Relaxed structures: NbMoS4

A uniaxial stress strained NbMoS4 along [11-20]. Positive strain is tensile. The atoms and the rest of the lattice relaxed, so that the only stress is the imposed one.

NbMoS4 (P-6m2), -1.5% uniaxial strain along [11-20], relaxed in PBE+D3(BJ) (GPAW):
{"group": "Amm2", "cell": {"a": 11.959, "b": 3.176, "c": 5.609}, "sites": [["Mo", "2b", 0.5, 0, 0.6669], ["Nb", "2a", 0, 0, 0.3335], ["S", "4c", 0.1335, 0, 0.6651], ["S", "4c", 0.3709, 0, 0.3347]]}

NbMoS4 (P-6m2), -0.75% uniaxial strain along [11-20], relaxed in PBE+D3(BJ) (GPAW):
{"group": "Amm2", "cell": {"a": 11.952, "b": 3.2, "c": 5.597}, "sites": [["Mo", "2b", 0.5, 0, 0.6668], ["Nb", "2a", 0, 0, 0.3334], ["S", "4c", 0.1333, 0, 0.6659], ["S", "4c", 0.3711, 0, 0.334]]}

NbMoS4 (P-6m2), +0.75% uniaxial strain along [11-20], relaxed in PBE+D3(BJ) (GPAW):
{"group": "Amm2", "cell": {"a": 11.94, "b": 3.248, "c": 5.571}, "sites": [["Mo", "2b", 0.5, 0, 0.3334], ["Nb", "2a", 0, 0, 0.6668], ["S", "4c", 0.1329, 0, 0.3326], ["S", "4c", 0.3714, 0, 0.6673]]}

NbMoS4 (P-6m2), +1.5% uniaxial strain along [11-20], relaxed in PBE+D3(BJ) (GPAW):
{"group": "Amm2", "cell": {"a": 11.933, "b": 3.273, "c": 5.558}, "sites": [["Mo", "2b", 0.5, 0, 0.3334], ["Nb", "2a", 0, 0, 0.667], ["S", "4c", 0.1328, 0, 0.3319], ["S", "4c", 0.3715, 0, 0.6679]]}

NbMoS4 (P-6m2), +1.5% uniaxial strain along [11-20], other dimensions held, relaxed in PBE+D3(BJ) (GPAW):
{"group": "Amm2", "cell": {"a": 11.943, "b": 3.273, "c": 5.584}, "sites": [["Mo", "2b", 0.5, 0, 0.3334], ["Nb", "2a", 0, 0, 0.6669], ["S", "4c", 0.1325, 0, 0.3322], ["S", "4c", 0.3718, 0, 0.6676]]}
